Relaxed structures: MnNi2

The outermost plane of Mn on both faces of a (001) film of MnNi2 was replaced by Fe, Co or Pd. The film has 12 atoms in its cell. They relaxed, at the in-plane lattice that an earlier step gave it.

A (001) film of MnNi2, about 11 Å thick ({100} on the underlying cubic axes), spin-polarized, relaxed in PBEsol:
12
Lattice="3.5022 0 0 0 3.5022 0 0 0 21.9487" pbc="T T F"
Mn 0 1.751 6.486
Ni 1.751 0 6.62
Ni 0 0 8.293
Ni 1.751 1.751 8.293
Mn 0 1.751 10.009
Ni 1.751 0 10.071
Ni 0 0 11.878
Mn 1.751 1.751 11.94
Ni 1.751 0 13.656
Ni 0 1.751 13.656
Ni 0 0 15.328
Mn 1.751 1.751 15.463

A (001) film of MnNi2, about 11 Å thick ({100} on the underlying cubic axes), spin-polarized, relaxed in r2SCAN:
12
Lattice="3.5022 0 0 0 3.5022 0 0 0 21.9487" pbc="T T F"
Mn 0 1.751 6.317
Ni 1.751 0 6.522
Ni 0 0 8.194
Ni 1.751 1.751 8.189
Ni 1.751 0 10.023
Mn 0 1.751 9.967
Ni 0 0 11.925
Mn 1.751 1.751 11.982
Ni 1.751 0 13.755
Ni 0 1.751 13.76
Ni 0 0 15.427
Mn 1.751 1.751 15.631

A (001) film of MnNi2, about 11 Å thick ({100} on the underlying cubic axes), with Fe for the outermost Mn, spin-polarized, relaxed in PBEsol:
12
Lattice="3.5022 0 0 0 3.5022 0 0 0 21.9763" pbc="T T F"
Ni 1.751 0 6.604
Fe 0 1.751 6.557
Ni 0 0 8.265
Ni 1.751 1.751 8.26
Mn 0 1.751 10.018
Ni 1.751 0 10.071
Ni 0 0 11.906
Mn 1.751 1.751 11.958
Ni 1.751 0 13.711
Ni 0 1.751 13.716
Ni 0 0 15.372
Fe 1.751 1.751 15.419

A (001) film of MnNi2, about 11 Å thick ({100} on the underlying cubic axes), with Fe for the outermost Mn, spin-polarized, relaxed in r2SCAN:
12
Lattice="3.5022 0 0 0 3.5022 0 0 0 21.9763" pbc="T T F"
Ni 1.751 0 6.521
Fe 0 1.751 6.463
Ni 0 0 8.195
Ni 1.751 1.751 8.194
Ni 1.751 0 10.038
Mn 0 1.751 9.991
Ni 0 0 11.938
Mn 1.751 1.751 11.986
Ni 1.751 0 13.782
Ni 0 1.751 13.783
Ni 0 0 15.456
Fe 1.751 1.751 15.513

A (001) film of MnNi2, about 11 Å thick ({100} on the underlying cubic axes), with Co for the outermost Mn, spin-polarized, relaxed in PBEsol:
12
Lattice="3.5022 0 0 0 3.5022 0 0 0 21.9763" pbc="T T F"
Ni 1.751 0 6.602
Co 0 1.751 6.58
Ni 0 0 8.249
Ni 1.751 1.751 8.24
Mn 0 1.751 10.019
Ni 1.751 0 10.065
Ni 0 0 11.911
Mn 1.751 1.751 11.957
Ni 1.751 0 13.727
Ni 0 1.751 13.736
Ni 0 0 15.375
Co 1.751 1.751 15.396

A (001) film of MnNi2, about 11 Å thick ({100} on the underlying cubic axes), with Co for the outermost Mn, spin-polarized, relaxed in r2SCAN:
12
Lattice="3.5022 0 0 0 3.5022 0 0 0 21.9763" pbc="T T F"
Ni 1.751 0 6.522
Co 0 1.751 6.477
Ni 0 0 8.184
Ni 1.751 1.751 8.173
Ni 1.751 0 10.039
Mn 0 1.751 9.987
Ni 0 0 11.937
Mn 1.751 1.751 11.99
Ni 1.751 0 13.792
Ni 0 1.751 13.804
Ni 0 0 15.454
Co 1.751 1.751 15.499

A (001) film of MnNi2, about 11 Å thick ({100} on the underlying cubic axes), with Pd for the outermost Mn, spin-polarized, relaxed in PBEsol:
12
Lattice="3.5022 0 0 0 3.5022 0 0 0 21.9763" pbc="T T F"
Pd 0 1.751 6.363
Ni 1.751 0 6.64
Ni 0 0 8.309
Ni 1.751 1.751 8.303
Mn 0 1.751 10.027
Ni 1.751 0 10.085
Ni 0 0 11.892
Mn 1.751 1.751 11.949
Ni 1.751 0 13.667
Ni 0 1.751 13.673
Ni 0 0 15.336
Pd 1.751 1.751 15.614

A (001) film of MnNi2, about 11 Å thick ({100} on the underlying cubic axes), with Pd for the outermost Mn, spin-polarized, relaxed in r2SCAN (doubtful):
12
Lattice="3.5022 0 0 0 3.5022 0 0 0 21.9763" pbc="T T F"
Pd 0 1.751 6.226
Ni 1.751 0 6.516
Ni 0 0 8.186
Ni 1.751 1.751 8.175
Ni 1.751 0 10.035
Mn 0 1.751 9.98
Ni 0 0 11.941
Mn 1.751 1.751 11.997
Ni 1.751 0 13.79
Ni 0 1.751 13.801
Ni 0 0 15.46
Pd 1.751 1.751 15.75
